Relaxed structures from a DFT study of interstitial W in BN (P63/mmc)

They can include metastable forms and reference structures, such as a clean host or a free molecule. Learned potentials proposed many of the starting structures, and made any amorphous part.

A periodic cell (B100N100W), relaxed in r2SCAN+rVV10:
201
Lattice="12.5026 0 0 6.2513 10.8276 0 0 0 13.0573" pbc="T T T"
W -0.001 -0.001 -0.001
N 6.252 0.722 1.62
B 5.001 1.443 1.62
B 7.502 1.443 1.62
N 5.001 2.887 1.604
N 7.503 2.887 1.604
B 3.751 3.609 1.619
B 6.252 3.609 1.6
B 8.753 3.609 1.619
N 3.752 5.053 1.62
N 6.252 5.054 1.604
N 8.752 5.053 1.618
B 5.001 5.775 1.62
B 7.502 5.775 1.619
B 10.003 5.775 1.637
B 15.003 5.775 1.638
N 12.503 7.218 1.647
B 12.503 10.105 1.638
N 3.75 0.72 1.653
N 8.754 0.72 1.654
B 2.508 1.447 1.682
B 9.996 1.448 1.683
N 2.499 2.887 1.653
N 10.005 2.887 1.652
B 11.254 3.62 1.692
B 13.752 3.62 1.693
N 11.252 5.059 1.652
N 13.755 5.059 1.653
B 12.503 5.777 1.653
N 5.001 7.221 1.654
N 7.503 7.221 1.652
N 10.007 7.214 1.652
N 14.999 7.215 1.654
B 6.252 7.932 1.683
B 8.762 7.936 1.692
B 11.255 7.939 1.653
B 13.751 7.939 1.653
B 16.244 7.936 1.693
N 11.259 9.382 1.653
N 13.748 9.382 1.654
B 10.011 10.099 1.693
B 14.995 10.099 1.694
N 1.247 0.719 1.812
N 11.257 0.72 1.812
B 12.503 1.48 1.777
N 12.503 2.919 1.77
N 6.252 9.388 1.812
N 8.78 9.368 1.769
N 16.227 9.368 1.77
B 7.533 10.087 1.776
B 17.473 10.088 1.777
B 1.25 0.722 4.938
B 3.751 0.722 4.914
B 6.252 0.722 4.903
B 8.752 0.722 4.914
B 11.253 0.722 4.938
N 2.5 1.444 4.918
N 5.001 1.444 4.902
N 7.502 1.444 4.902
N 10.002 1.444 4.918
N 12.503 1.444 4.943
B 2.501 2.887 4.914
B 5.001 2.887 4.898
B 7.502 2.887 4.898
B 10.002 2.888 4.914
B 12.503 2.887 4.927
N 3.751 3.609 4.902
N 6.251 3.609 4.893
N 8.752 3.609 4.902
N 11.252 3.609 4.92
N 13.753 3.609 4.92
B 3.751 5.053 4.903
B 6.251 5.053 4.898
B 8.752 5.053 4.903
B 11.252 5.053 4.912
B 13.753 5.053 4.912
N 5.001 5.774 4.902
N 7.502 5.774 4.901
N 10.002 5.774 4.907
N 12.503 5.775 4.91
N 15.003 5.774 4.907
B 5.001 7.218 4.914
B 7.502 7.218 4.914
B 10.002 7.218 4.911
B 12.503 7.218 4.909
B 15.003 7.218 4.912
N 6.251 7.94 4.918
N 8.752 7.94 4.92
N 11.252 7.94 4.91
N 13.753 7.94 4.91
N 16.253 7.94 4.92
B 6.251 9.384 4.937
B 8.752 9.384 4.927
B 11.252 9.384 4.912
B 13.753 9.384 4.912
B 16.254 9.384 4.927
N 7.502 10.105 4.943
N 10.002 10.106 4.92
N 12.503 10.106 4.907
N 15.003 10.106 4.92
N 17.503 10.105 4.943
N 1.25 0.722 8.113
N 3.751 0.722 8.136
N 6.251 0.722 8.148
N 8.751 0.722 8.136
N 11.252 0.722 8.113
B 2.5 1.444 8.129
B 5.001 1.444 8.144
B 7.501 1.444 8.144
B 10.002 1.444 8.129
B 12.502 1.443 8.119
N 2.5 2.888 8.136
N 5.001 2.887 8.145
N 7.502 2.887 8.146
N 10.002 2.888 8.136
N 12.502 2.887 8.138
B 3.751 3.609 8.144
B 6.251 3.609 8.147
B 8.752 3.609 8.144
B 11.252 3.609 8.142
B 13.753 3.609 8.142
N 3.751 5.053 8.148
N 6.251 5.053 8.146
N 8.752 5.053 8.149
B 5.001 5.775 8.144
B 7.501 5.775 8.144
N 5.001 7.218 8.136
N 7.502 7.218 8.136
B 6.251 7.94 8.129
B 8.752 7.94 8.142
B 16.253 7.94 8.142
N 6.251 9.384 8.113
N 8.752 9.384 8.138
N 16.253 9.384 8.137
B 7.501 10.106 8.119
B 10.002 10.106 8.142
B 15.003 10.106 8.142
B 17.504 10.106 8.119
N 11.252 5.053 8.154
N 13.753 5.053 8.154
B 10.002 5.775 8.153
B 12.502 5.775 8.158
B 15.003 5.775 8.153
N 10.002 7.218 8.154
N 12.502 7.218 8.162
N 15.003 7.218 8.154
B 11.252 7.94 8.158
B 13.753 7.94 8.158
N 11.252 9.384 8.154
N 13.753 9.384 8.154
B 12.502 10.106 8.153
N 12.502 1.439 11.244
N 7.497 10.108 11.243
N 17.507 10.108 11.243
B 1.281 0.74 11.279
B 11.22 0.74 11.279
N 2.527 1.46 11.286
N 9.974 1.46 11.286
N 6.251 7.908 11.286
B 6.251 9.348 11.279
B 3.759 0.728 11.362
B 6.251 0.722 11.418
B 8.743 0.729 11.362
N 5.006 1.445 11.402
N 7.495 1.446 11.402
B 2.51 2.892 11.362
B 5.003 2.889 11.402
B 7.499 2.889 11.402
B 9.992 2.892 11.363
B 12.502 2.895 11.373
N 3.754 3.613 11.402
N 6.25 3.609 11.409
N 8.747 3.613 11.403
N 11.251 3.607 11.403
N 13.753 3.607 11.402
B 3.751 5.053 11.418
B 6.251 5.05 11.402
B 8.751 5.053 11.419
B 11.252 5.053 11.436
B 13.753 5.052 11.436
N 4.999 5.769 11.402
N 7.502 5.769 11.403
N 10.002 5.775 11.437
N 15.002 5.775 11.436
B 5.002 7.208 11.363
B 7.5 7.208 11.364
B 10.001 7.219 11.437
B 15.003 7.218 11.436
N 8.749 7.941 11.403
N 16.255 7.941 11.403
B 8.758 9.38 11.373
B 11.252 9.384 11.435
B 13.753 9.384 11.436
B 16.246 9.38 11.373
N 10 10.107 11.402
N 12.502 10.105 11.436
N 15.004 10.108 11.402
N 12.502 5.774 11.451
B 12.502 7.218 11.456
N 11.251 7.941 11.451
N 13.753 7.941 11.451

A periodic cell (B100N100W, charge -1, net moment 1 μB), relaxed in r2SCAN+rVV10:
201
Lattice="12.5026 0 0 6.2513 10.8276 0 0 0 13.0573" pbc="T T T"
N 11.273 5.029 1.266
N 8.74 5.023 1.401
N 13.804 5.023 1.418
B 9.996 5.74 1.386
B 12.547 5.74 1.399
N 10.024 7.194 1.434
N 12.52 7.194 1.448
N 10.018 2.876 1.538
N 12.526 2.876 1.545
B 8.761 3.594 1.506
B 11.272 3.595 1.473
B 13.783 3.594 1.516
B 7.515 5.756 1.524
B 15.029 5.756 1.535
N 1.271 0.71 1.644
N 3.77 0.718 1.637
N 6.272 0.718 1.635
N 8.771 0.71 1.64
N 11.272 0.713 1.641
B 2.522 1.434 1.631
B 5.021 1.435 1.632
B 7.519 1.434 1.627
B 10.02 1.436 1.616
B 12.524 1.436 1.619
N 2.527 2.873 1.591
N 5.021 2.878 1.615
N 7.515 2.873 1.584
B 3.773 3.598 1.598
B 6.269 3.598 1.593
N 3.777 5.041 1.587
N 6.265 5.041 1.582
B 5.021 5.764 1.605
N 5.021 7.209 1.622
N 7.522 7.205 1.581
N 15.023 7.205 1.59
B 6.273 7.929 1.628
B 8.772 7.924 1.584
B 13.772 7.924 1.592
B 16.271 7.929 1.632
B 11.271 7.957 1.643
N 8.776 9.368 1.641
N 11.272 9.407 1.589
N 13.769 9.368 1.643
B 10.028 10.103 1.627
B 12.517 10.102 1.627
N 6.272 9.373 1.654
N 16.272 9.373 1.654
B 7.526 10.092 1.656
B 15.018 10.092 1.655
B 17.524 10.097 1.657
W 11.256 6.368 3.217
B 1.238 0.729 4.913
B 8.739 0.728 4.917
B 11.24 0.724 4.918
N 9.989 1.444 4.923
N 12.49 1.443 4.922
N 2.486 1.457 4.904
N 4.989 1.46 4.932
N 7.492 1.457 4.906
B 2.483 2.9 4.883
B 4.989 2.9 4.878
B 7.494 2.9 4.883
N 3.736 3.622 4.861
N 6.242 3.622 4.861
N 8.746 3.62 4.911
N 13.734 3.619 4.913
B 3.732 5.067 4.856
B 6.245 5.067 4.853
B 8.75 5.066 4.918
B 13.731 5.066 4.927
N 4.989 5.784 4.854
N 7.498 5.787 4.869
N 14.982 5.787 4.878
B 4.989 7.23 4.875
B 7.502 7.238 4.906
B 14.979 7.238 4.917
N 6.239 7.949 4.89
N 16.241 7.949 4.896
B 6.24 9.391 4.903
B 16.24 9.391 4.908
N 7.486 10.117 4.925
N 14.994 10.117 4.932
N 17.491 10.111 4.902
B 3.737 0.733 4.952
B 6.24 0.733 4.955
B 9.992 2.884 4.969
B 12.488 2.884 4.97
B 10.026 7.272 4.988
B 12.456 7.272 4.998
N 8.732 7.965 4.976
N 13.749 7.965 4.992
B 8.739 9.396 4.984
B 13.741 9.396 4.995
N 9.986 10.128 5.044
N 11.24 3.58 5.076
B 11.241 5.025 5.109
N 10.004 5.786 5.079
N 12.478 5.786 5.094
N 12.494 10.128 5.051
B 11.24 9.406 5.188
N 11.239 8 5.417
N 3.769 5.047 8.146
N 6.27 5.048 8.146
B 5.019 5.769 8.144
N 5.02 7.213 8.149
N 1.269 0.716 8.173
N 3.769 0.719 8.204
N 6.27 0.719 8.204
N 8.77 0.716 8.175
N 11.271 0.716 8.165
B 2.52 1.438 8.176
B 5.02 1.439 8.189
B 7.519 1.438 8.178
B 10.02 1.438 8.169
B 12.522 1.438 8.167
N 2.519 2.882 8.16
N 5.02 2.883 8.162
N 7.52 2.882 8.163
N 10.02 2.882 8.176
N 12.522 2.882 8.173
B 3.769 3.604 8.153
B 6.27 3.604 8.154
B 8.771 3.605 8.166
B 11.271 3.605 8.178
B 13.771 3.605 8.164
N 8.77 5.047 8.169
N 11.271 5.047 8.198
N 13.772 5.047 8.167
B 7.521 5.77 8.159
B 10.021 5.773 8.193
B 12.52 5.773 8.191
B 15.021 5.77 8.158
N 7.52 7.213 8.171
N 10.019 7.213 8.222
N 12.523 7.213 8.218
N 15.022 7.213 8.17
B 6.271 7.934 8.158
B 8.773 7.934 8.194
B 11.271 7.937 8.197
B 13.769 7.934 8.191
B 16.271 7.934 8.157
N 6.27 9.378 8.164
N 8.771 9.379 8.203
N 13.771 9.379 8.203
N 16.272 9.378 8.164
B 7.522 10.099 8.176
B 10.023 10.1 8.223
B 12.519 10.101 8.223
B 15.02 10.099 8.177
B 17.522 10.1 8.16
N 11.271 9.384 8.257
N 9.991 5.783 11.344
N 12.493 5.783 11.345
B 1.24 0.73 11.423
B 3.74 0.729 11.432
B 6.241 0.729 11.431
B 8.742 0.73 11.419
B 11.242 0.73 11.415
N 2.49 1.452 11.423
N 4.991 1.452 11.43
N 7.491 1.452 11.419
N 9.992 1.451 11.404
N 12.492 1.452 11.407
B 2.489 2.896 11.403
B 4.991 2.895 11.416
B 7.492 2.896 11.4
B 9.992 2.896 11.377
B 12.492 2.896 11.379
N 3.74 3.618 11.405
N 6.241 3.617 11.403
N 8.742 3.616 11.371
N 11.242 3.616 11.356
N 13.742 3.617 11.375
B 3.74 5.062 11.396
B 6.242 5.062 11.396
B 8.743 5.062 11.367
B 11.242 5.062 11.35
B 13.742 5.062 11.369
N 4.991 5.783 11.401
N 7.491 5.783 11.38
N 14.993 5.783 11.381
B 4.991 7.227 11.41
B 7.492 7.227 11.399
B 9.994 7.226 11.379
B 12.491 7.226 11.38
B 14.992 7.227 11.399
N 6.241 7.949 11.415
N 8.742 7.948 11.404
N 11.242 7.949 11.386
N 13.743 7.948 11.403
N 16.243 7.949 11.414
B 6.242 9.392 11.426
B 8.742 9.392 11.424
B 11.242 9.39 11.421
B 13.742 9.392 11.422
B 16.243 9.392 11.425
N 7.491 10.114 11.431
N 9.991 10.114 11.432
N 12.493 10.114 11.43
N 14.993 10.114 11.428
N 17.493 10.114 11.428

A periodic cell (B100N100W, charge +1, net moment 1 μB), relaxed in r2SCAN+rVV10:
201
Lattice="12.5026 0 0 6.2513 10.8276 0 0 0 13.0573" pbc="T T T"
N 6.252 0.722 1.629
B 5.005 1.443 1.633
B 7.499 1.444 1.633
N 5.003 2.884 1.619
N 7.502 2.885 1.619
B 3.756 3.608 1.633
B 6.252 3.607 1.617
B 8.749 3.607 1.632
N 3.754 5.049 1.629
N 6.253 5.05 1.618
N 8.75 5.049 1.627
B 5.003 5.768 1.633
B 7.502 5.768 1.632
B 10.001 5.771 1.642
B 15.006 5.77 1.643
N 12.503 7.216 1.645
B 12.504 10.106 1.643
N 3.752 0.718 1.657
N 8.752 0.718 1.658
B 2.522 1.453 1.687
B 9.982 1.452 1.687
N 2.501 2.886 1.657
N 10.004 2.885 1.657
B 11.25 3.621 1.692
B 13.756 3.622 1.692
N 11.251 5.056 1.652
N 13.755 5.057 1.653
B 12.503 5.775 1.655
N 5.001 7.216 1.657
N 7.504 7.216 1.655
N 10.007 7.211 1.651
N 14.999 7.211 1.653
B 6.252 7.914 1.685
B 8.764 7.929 1.69
B 11.255 7.936 1.654
B 13.751 7.936 1.655
B 16.243 7.927 1.692
N 11.26 9.38 1.652
N 13.748 9.38 1.653
B 10.017 10.098 1.692
B 14.991 10.098 1.693
N 1.249 0.718 1.775
N 11.256 0.718 1.776
B 12.504 1.487 1.792
N 12.504 2.916 1.756
N 6.252 9.384 1.772
N 8.778 9.367 1.754
N 16.228 9.365 1.755
B 7.541 10.081 1.791
B 17.464 10.08 1.79
B 1.251 0.722 4.933
B 3.752 0.721 4.916
B 6.252 0.721 4.908
B 8.751 0.721 4.916
B 11.252 0.722 4.933
N 2.5 1.443 4.915
N 5.001 1.443 4.905
N 7.502 1.443 4.905
N 10.002 1.443 4.915
N 12.503 1.443 4.929
B 2.501 2.888 4.916
B 5.001 2.887 4.904
B 7.502 2.887 4.904
B 10.002 2.888 4.916
B 12.503 2.889 4.925
N 3.751 3.609 4.905
N 6.252 3.609 4.899
N 8.752 3.609 4.905
N 11.252 3.609 4.918
N 13.753 3.609 4.918
B 3.751 5.053 4.908
B 6.252 5.052 4.904
B 8.752 5.053 4.908
B 11.253 5.053 4.914
B 13.753 5.053 4.914
N 5.001 5.774 4.904
N 7.502 5.774 4.904
N 10.002 5.774 4.908
N 12.503 5.774 4.91
N 15.003 5.774 4.909
B 5.001 7.217 4.915
B 7.502 7.217 4.915
B 10.003 7.218 4.913
B 12.503 7.218 4.911
B 15.003 7.218 4.914
N 6.251 7.94 4.914
N 8.752 7.939 4.917
N 11.252 7.94 4.91
N 13.753 7.939 4.91
N 16.253 7.939 4.917
B 6.252 9.383 4.933
B 8.754 9.382 4.924
B 11.253 9.383 4.913
B 13.752 9.383 4.914
B 16.252 9.382 4.925
N 7.502 10.105 4.928
N 10.002 10.105 4.917
N 12.503 10.105 4.909
N 15.003 10.105 4.918
N 17.503 10.105 4.928
N 1.25 0.722 8.129
N 3.751 0.722 8.14
N 6.251 0.723 8.149
N 8.751 0.722 8.14
N 11.252 0.722 8.129
B 2.502 1.445 8.133
B 5.001 1.444 8.144
B 7.501 1.444 8.144
B 10 1.445 8.133
B 12.502 1.444 8.125
N 2.5 2.888 8.14
N 5.001 2.888 8.147
N 7.501 2.888 8.147
N 10.002 2.888 8.14
N 12.502 2.887 8.143
B 3.751 3.61 8.144
B 6.251 3.61 8.147
B 8.751 3.61 8.144
B 11.251 3.61 8.142
B 13.753 3.61 8.142
N 3.751 5.053 8.149
N 6.251 5.053 8.147
N 8.751 5.053 8.149
B 5.001 5.774 8.144
B 7.501 5.774 8.144
B 10.001 5.775 8.15
B 15.003 5.775 8.15
N 5.001 7.219 8.14
N 7.502 7.219 8.14
B 6.251 7.939 8.133
B 8.752 7.94 8.142
B 16.253 7.94 8.142
N 6.251 9.384 8.129
N 8.751 9.384 8.143
N 16.253 9.384 8.143
B 7.502 10.106 8.125
B 10.003 10.106 8.142
B 12.502 10.107 8.149
B 15.002 10.106 8.142
B 17.503 10.106 8.124
N 11.252 5.053 8.153
N 13.753 5.053 8.153
B 12.502 5.775 8.153
N 10.002 7.219 8.153
N 12.502 7.219 8.159
N 15.003 7.219 8.153
B 11.252 7.941 8.153
B 13.752 7.941 8.153
N 11.252 9.384 8.153
N 13.752 9.384 8.153
B 1.288 0.747 11.268
B 11.213 0.746 11.266
N 12.501 1.444 11.286
N 2.524 1.461 11.303
N 9.976 1.46 11.303
N 6.249 7.913 11.302
B 6.25 9.341 11.265
N 7.499 10.109 11.283
N 17.503 10.108 11.284
B 3.762 0.73 11.365
B 6.25 0.722 11.414
B 8.737 0.73 11.366
N 5.005 1.447 11.405
N 7.494 1.447 11.405
B 2.511 2.899 11.366
B 5.003 2.891 11.403
B 7.498 2.891 11.403
B 9.989 2.898 11.367
B 12.501 2.915 11.373
N 3.754 3.616 11.405
N 6.25 3.611 11.412
N 8.747 3.616 11.406
N 11.249 3.611 11.402
N 13.753 3.612 11.401
B 3.747 5.057 11.415
B 6.251 5.052 11.403
B 8.752 5.057 11.415
B 11.252 5.059 11.426
B 13.751 5.06 11.425
N 4.998 5.77 11.405
N 7.502 5.772 11.406
N 10.003 5.778 11.43
N 12.501 5.777 11.439
N 15 5.778 11.429
B 4.997 7.206 11.365
B 7.502 7.207 11.366
B 10.005 7.22 11.425
B 12.502 7.221 11.441
B 14.998 7.22 11.425
N 8.749 7.941 11.401
N 11.252 7.942 11.439
N 13.751 7.943 11.439
N 16.253 7.941 11.4
B 8.773 9.374 11.371
B 11.254 9.383 11.424
B 13.748 9.384 11.425
B 16.23 9.374 11.371
N 10.002 10.11 11.4
N 12.501 10.106 11.428
N 15.001 10.111 11.4
W 12.501 0.001 13.055

A periodic cell (B100N100W, charge +3, net moment 3 μB), relaxed in r2SCAN+rVV10:
201
Lattice="12.5026 0 0 6.2513 10.8276 0 0 0 13.0573" pbc="T T T"
W 0.001 -0.001 0.002
N 6.255 0.723 1.623
B 5.012 1.449 1.632
B 7.497 1.449 1.631
N 5.004 2.887 1.61
N 7.505 2.887 1.606
B 3.763 3.613 1.639
B 6.254 3.609 1.608
B 8.747 3.613 1.63
N 3.755 5.052 1.635
N 6.255 5.053 1.609
N 8.754 5.052 1.622
B 5.005 5.765 1.639
B 7.504 5.765 1.631
B 10.003 5.773 1.645
B 12.506 10.108 1.646
N 3.752 0.721 1.663
N 8.757 0.721 1.662
B 2.537 1.462 1.693
B 9.972 1.463 1.691
N 2.503 2.886 1.67
N 10.007 2.886 1.661
B 11.245 3.626 1.724
B 13.767 3.626 1.73
N 11.254 5.054 1.661
N 13.758 5.054 1.671
B 12.506 5.778 1.672
B 15.009 5.773 1.659
N 5.005 7.22 1.67
N 7.504 7.22 1.661
N 10.005 7.216 1.656
N 12.506 7.218 1.655
N 15.006 7.216 1.671
B 6.254 7.902 1.693
B 8.764 7.922 1.719
B 11.258 7.938 1.665
B 13.753 7.938 1.673
B 16.247 7.922 1.73
N 11.257 9.384 1.656
N 13.754 9.384 1.662
B 10.025 10.106 1.72
B 14.986 10.106 1.725
N 1.238 0.713 1.753
N 11.27 0.713 1.752
N 12.506 2.905 1.818
N 6.254 9.401 1.753
N 8.77 9.375 1.812
N 16.241 9.375 1.818
B 12.505 1.502 1.929
B 7.555 10.076 1.927
B 17.456 10.076 1.93
B 1.252 0.724 4.917
B 3.753 0.721 4.919
B 6.25 0.721 4.906
B 8.747 0.721 4.905
B 11.248 0.724 4.909
N 2.498 1.443 4.909
N 4.999 1.443 4.902
N 7.5 1.443 4.893
N 10.001 1.443 4.892
N 12.501 1.444 4.888
B 2.5 2.89 4.919
B 5 2.888 4.904
B 7.5 2.887 4.896
B 9.999 2.89 4.905
B 12.501 2.894 4.917
N 3.749 3.609 4.905
N 6.25 3.609 4.89
N 8.751 3.609 4.892
N 11.251 3.61 4.907
N 13.751 3.61 4.916
B 3.749 5.053 4.912
B 6.25 5.052 4.9
B 8.751 5.053 4.902
B 11.251 5.056 4.913
B 13.751 5.056 4.919
N 4.999 5.775 4.901
N 7.5 5.774 4.896
N 10.001 5.775 4.904
N 12.501 5.775 4.91
N 15.001 5.775 4.912
B 4.998 7.215 4.914
B 7.502 7.215 4.911
B 10.004 7.217 4.915
B 12.501 7.218 4.915
B 14.999 7.217 4.918
N 6.25 7.941 4.901
N 8.751 7.94 4.911
N 11.251 7.94 4.91
N 13.751 7.94 4.911
N 16.251 7.94 4.913
B 6.25 9.38 4.913
B 8.756 9.38 4.92
B 11.253 9.382 4.918
B 13.749 9.382 4.915
B 16.246 9.38 4.916
N 7.5 10.105 4.891
N 10.001 10.105 4.917
N 12.501 10.105 4.907
N 15.001 10.105 4.907
N 17.502 10.105 4.886
N 3.754 0.722 8.145
N 6.254 0.722 8.146
N 8.754 0.722 8.138
B 2.509 1.447 8.136
B 5.006 1.445 8.138
B 7.502 1.445 8.135
B 9.999 1.447 8.133
B 12.505 1.448 8.139
N 2.503 2.888 8.14
N 5.004 2.887 8.142
N 7.504 2.887 8.142
N 10.004 2.887 8.14
B 3.756 3.61 8.135
B 6.254 3.609 8.137
B 8.752 3.61 8.136
B 11.253 3.612 8.14
B 13.757 3.612 8.139
N 3.754 5.052 8.143
N 6.254 5.052 8.142
N 8.754 5.052 8.147
B 5.004 5.771 8.134
B 7.504 5.772 8.139
B 10.004 5.774 8.149
B 15.007 5.774 8.143
N 5.004 7.217 8.138
N 7.505 7.218 8.146
B 6.254 7.933 8.136
B 8.756 7.937 8.147
B 16.255 7.937 8.136
N 16.257 9.384 8.146
B 7.508 10.104 8.143
B 10.008 10.106 8.146
B 12.505 10.106 8.147
B 15.003 10.106 8.137
B 17.503 10.103 8.136
N 1.253 0.722 8.165
N 11.255 0.722 8.161
N 12.505 2.887 8.151
N 11.255 5.053 8.155
N 13.756 5.053 8.153
B 12.505 5.775 8.153
N 10.005 7.218 8.16
N 12.505 7.218 8.163
N 15.007 7.218 8.15
B 11.256 7.94 8.157
B 13.755 7.94 8.151
N 6.254 9.383 8.164
N 8.754 9.384 8.159
N 11.255 9.384 8.159
N 13.756 9.384 8.153
B 1.299 0.751 11.128
B 11.2 0.751 11.131
B 6.25 9.325 11.13
N 2.513 1.452 11.236
N 9.985 1.452 11.241
N 6.249 7.923 11.239
B 3.769 0.721 11.327
B 8.73 0.721 11.332
N 12.501 1.427 11.306
B 2.508 2.905 11.325
B 9.991 2.905 11.333
B 4.989 7.202 11.328
B 7.51 7.201 11.33
N 7.485 10.114 11.305
N 17.517 10.114 11.306
B 6.249 0.719 11.403
N 5 1.443 11.387
N 7.498 1.443 11.391
B 5.002 2.889 11.378
B 7.496 2.889 11.383
B 12.5 2.926 11.364
N 3.749 3.611 11.384
N 6.249 3.609 11.394
N 8.749 3.611 11.392
N 11.25 3.607 11.393
N 13.75 3.608 11.388
B 6.249 5.05 11.38
B 3.746 5.054 11.398
B 8.752 5.054 11.405
B 11.251 5.062 11.422
B 13.75 5.062 11.418
N 4.997 5.774 11.385
N 7.501 5.774 11.39
N 10.001 5.775 11.429
N 12.5 5.775 11.445
N 15 5.775 11.422
B 10.009 7.215 11.422
B 12.501 7.219 11.445
B 14.992 7.215 11.418
N 8.749 7.941 11.393
N 11.25 7.941 11.446
N 13.751 7.94 11.444
N 16.252 7.941 11.39
B 8.783 9.365 11.364
B 11.258 9.379 11.421
B 13.743 9.379 11.421
B 16.218 9.365 11.365
N 9.998 10.106 11.39
N 12.501 10.104 11.427
N 15.003 10.106 11.392

A periodic cell (B48N48W, charge +3, net moment 3 μB), relaxed in HSE06:
97
Lattice="3.7508 -6.4965 6.5286 -7.5016 0 6.5286 -5.001 -8.662 0" pbc="T T T"
W -4.996 -8.658 0.009
B -1.241 -5.055 1.645
N -6.231 -7.949 1.733
N -3.761 -7.95 1.739
B -2.463 -7.2 1.682
N -2.498 -5.775 1.675
B -3.739 -5.04 1.73
N -3.747 -3.608 1.697
N -1.246 -3.606 1.671
B -2.503 -2.9 1.728
B 0.006 -2.924 1.675
N 0.007 -1.427 1.735
N -4.998 -5.758 1.808
N -2.51 -1.45 1.806
B -3.692 -9.414 1.904
B -4.996 -7.16 1.908
B -1.294 -0.75 1.905
B -8.734 -7.942 4.836
B -0.023 -5.772 4.846
N 1.232 -5.04 4.751
B -6.243 -3.623 4.838
B -3.761 -12.252 4.85
N -2.499 -11.55 4.898
N -5.004 -11.545 4.899
B -7.497 -10.11 4.924
B -5.001 -10.103 4.93
B -2.501 -10.099 4.931
N -8.755 -9.383 4.893
N -6.251 -9.383 4.908
N -3.75 -9.382 4.915
N -1.25 -9.385 4.94
B -6.249 -7.94 4.919
B -3.749 -7.937 4.939
B -1.259 -7.943 4.929
N -7.499 -7.218 4.875
N -5 -7.219 4.911
N -2.5 -7.218 4.931
N -0.002 -7.216 4.891
B -7.498 -5.775 4.867
B -4.999 -5.774 4.923
B -2.506 -5.774 4.933
N -6.251 -5.053 4.887
N -3.753 -5.051 4.938
N -1.256 -5.052 4.905
B -3.746 -3.613 4.93
B -1.255 -3.609 4.917
N -5.004 -2.885 4.895
N -2.502 -2.886 4.936
B -4.972 -1.462 4.878
N -6.246 -12.271 8.134
B -5.003 -11.543 8.141
N -4.998 -10.104 8.133
B -6.245 -9.382 8.139
B -3.752 -9.382 8.147
N -6.249 -7.938 8.142
B -7.491 -7.215 8.148
B -5.001 -7.217 8.131
B -2.502 -7.218 8.148
N -7.5 -5.773 8.138
B -6.249 -5.059 8.145
B -3.745 -5.055 8.14
B -1.249 -5.046 8.145
B -3.778 -13.694 8.195
N -3.745 -12.271 8.178
B -7.494 -11.549 8.155
B -2.506 -11.532 8.236
N -7.494 -10.106 8.168
N -2.499 -10.102 8.185
B -8.725 -9.383 8.231
B -1.25 -9.381 8.204
N -8.75 -7.939 8.188
N -3.751 -7.938 8.157
N -1.251 -7.938 8.193
B -0.014 -7.217 8.234
N -4.998 -5.772 8.155
N -2.495 -5.774 8.159
N 0.007 -5.776 8.176
N -6.246 -3.607 8.178
N -3.744 -3.613 8.173
B -4.985 -2.903 8.226
N -9.98 -10.115 8.328
B -7.452 -14.406 11.173
B -3.753 -7.997 11.171
B -5.057 -5.743 11.177
N -8.754 -13.734 11.344
N -6.236 -13.705 11.267
B -6.247 -12.256 11.348
B -5.013 -10.117 11.348
N -3.753 -9.4 11.27
N -4.987 -7.208 11.342
N -2.518 -7.207 11.343
B -8.754 -12.236 11.404
N -7.505 -11.549 11.407
N -5.001 -11.549 11.377
B -7.508 -10.1 11.434
N -6.251 -9.379 11.406
B -6.287 -7.953 11.398

A periodic cell (B48N48W, charge +2, net moment 2 μB), relaxed in HSE06:
97
Lattice="3.7508 -6.4965 6.5286 -7.5016 0 6.5286 -5.001 -8.662 0" pbc="T T T"
W -0.003 -0.004 0.003
B -1.246 -5.058 1.634
N -3.763 -7.952 1.732
B -2.475 -7.209 1.674
N -2.501 -5.781 1.661
B -3.744 -5.045 1.709
N -3.753 -3.612 1.676
N -1.248 -3.61 1.652
B -2.508 -2.898 1.692
B 0.003 -2.918 1.672
N -2.525 -1.459 1.745
N 0.009 -1.433 1.743
N -6.236 -7.945 1.751
N -5 -5.755 1.787
B -1.294 -0.749 1.781
B -3.702 -9.418 1.871
B -5.006 -7.168 1.866
B -3.763 -12.257 4.849
B -0.02 -5.772 4.846
N 1.229 -5.041 4.754
B -6.245 -3.622 4.843
N -5.005 -11.544 4.901
N -2.504 -11.548 4.894
B -7.499 -10.107 4.929
B -5.005 -10.102 4.939
B -2.502 -10.099 4.931
N -8.754 -9.382 4.903
N -6.253 -9.381 4.936
N -3.752 -9.383 4.93
N -1.251 -9.383 4.939
B -8.739 -7.936 4.866
B -6.248 -7.939 4.936
B -3.749 -7.939 4.947
B -1.257 -7.94 4.927
N -7.496 -7.217 4.897
N -4.998 -7.218 4.931
N -2.501 -7.217 4.93
N -0.001 -7.216 4.888
B -7.499 -5.774 4.886
B -4.999 -5.775 4.928
B -2.504 -5.773 4.928
N -6.249 -5.054 4.896
N -3.752 -5.052 4.933
N -1.256 -5.05 4.9
B -3.746 -3.612 4.921
B -1.255 -3.607 4.913
N -5.002 -2.887 4.885
N -2.502 -2.885 4.931
B -4.975 -1.46 4.87
N -6.25 -12.276 8.142
N -5.002 -10.109 8.141
B -6.248 -9.386 8.145
B -3.755 -9.386 8.146
N -6.252 -7.942 8.143
N -3.753 -7.942 8.142
B -7.496 -7.22 8.148
B -5.003 -7.223 8.127
B -2.504 -7.22 8.138
N -7.503 -5.777 8.136
N -5.002 -5.779 8.144
N -2.501 -5.778 8.137
B -6.251 -5.061 8.143
B -3.75 -5.059 8.135
B -1.253 -5.054 8.144
B -3.774 -13.701 8.204
N -3.751 -12.274 8.189
B -7.497 -11.553 8.161
B -5.007 -11.548 8.152
B -2.509 -11.538 8.231
N -7.497 -10.11 8.174
N -2.504 -10.106 8.178
B -8.733 -9.388 8.229
B -1.255 -9.386 8.188
N -8.752 -7.944 8.187
N -1.257 -7.944 8.177
B -0.015 -7.223 8.208
N 0.004 -5.778 8.171
N -6.251 -3.612 8.181
N -3.747 -3.617 8.173
B -4.99 -2.906 8.226
N -9.98 -10.122 8.321
B -3.748 -7.989 11.209
B -5.047 -5.744 11.204
B -7.461 -14.414 11.293
N -8.761 -13.724 11.333
N -6.23 -13.702 11.329
N -3.751 -9.402 11.287
N -4.994 -7.21 11.344
N -2.514 -7.218 11.324
B -6.244 -12.263 11.383
B -8.756 -12.24 11.404
N -7.503 -11.551 11.423
N -5 -11.547 11.399
B -7.508 -10.103 11.442
B -5.007 -10.115 11.366
N -6.252 -9.382 11.415
B -6.28 -7.954 11.402
